Crystal record: Ba4Zn6AlTlSn8 (I-42m)

This crystal was modelled from Ba2Zn3GaSn4 (P-4m2) by replacing 50% of the Ga by Tl in an ordered pattern, then replacing Ga by Al.

How was it computed?
The DFT code relaxed the cell in r2SCAN, with the DFT code's soft PAW datasets, plane waves to 500 eV, Gaussian smearing of 0.1 eV. A copy was also relaxed with PBEsol and the machine-learned potential PET-OMat-S.

Computing times, on virtual CPUs of a shared AMD EPYC server
Method | k-points | One run
r2SCAN | 5×5×5 | 2.3 min on 2 CPUs
PBEsol | 5×5×5 | 2.3 min on 1 CPU
r2SCAN+SOC | 5×5×5 | 2.3 min on 8 CPUs
HSE06 | 5×5×5 | 78 s on 16 CPUs
HSE03 | 5×5×5 | 76 s on 16 CPUs
PET-OMat-S | n/a | under 1 s on 1 CPU
One run is the wall time to compute the 20-atom cell from scratch, at fixed geometry with those k-points, plus any analysis of its bands, orbitals and charges, which differs between methods.

The density of states is a broadened average over interpolated bands, and can be 20% or more from the value at the Fermi level itself.

Where are the atoms?
data_Ba4Zn6AlTlSn8
_symmetry_space_group_name_H-M 'I-42m'
_symmetry_Int_Tables_number 121
_cell_length_a 6.866
_cell_length_b 6.866
_cell_length_c 22.583
_cell_angle_alpha 90
_cell_angle_beta 90
_cell_angle_gamma 90
loop_
_atom_site_label
_atom_site_fract_x
_atom_site_fract_y
_atom_site_fract_z
Zn1 0 0.5 0
Zn2 0.2522 0.2522 0.1865
Tl1 0 0 0
Al1 0 0 0.5
Sn1 0 0 0.2493
Sn2 0 0.5 0.25
Sn3 0.2631 0.2631 0.0677
Ba1 0.2537 0.2537 0.3742

What does the calculation predict?
Formation energy (eV/atom): r2SCAN gives −0.437, PBEsol gives −0.425, PET-OMat-S gives −0.391
Volume per atom (Å³): r2SCAN gives 26.61, PBEsol gives 25.71, PET-OMat-S gives 27.51
Bulk modulus (GPa): PET-OMat-S gives 40
Density of states within 0.4 eV of E_F (states/eV per atom): r2SCAN gives 0.24, PBEsol gives 0.26

It has no band gap in r2SCAN, and the states at the Fermi level are mainly Sn p. It has none in HSE06 or HSE03 either. With 6×6×6 k-points in place of 5×5×5, r2SCAN gives a density of states within 0.4 eV of E_F of 0.27 states/eV per atom.

What is known of its stability?
At 0 K, PET-OMat-S finds no imaginary vibration in a supercell of 80 atoms.